Relaxed structures: LaOCl

In LaOCl, every Cl atom was replaced by F or I. Each began in the structure of LaOCl, and the atoms and the lattice relaxed within its symmetry.

LaOI (P4/nmm), relaxed in PBE (CP2K):
{"group": "P4/nmm", "origin": 2, "cell": {"a": 4.181, "c": 10.042}, "sites": [["I", "2c", 0.25, 0.25, 0.3109], ["La", "2c", 0.25, 0.25, 0.8808], ["O", "2a", 0.25, 0.75, 0]]}
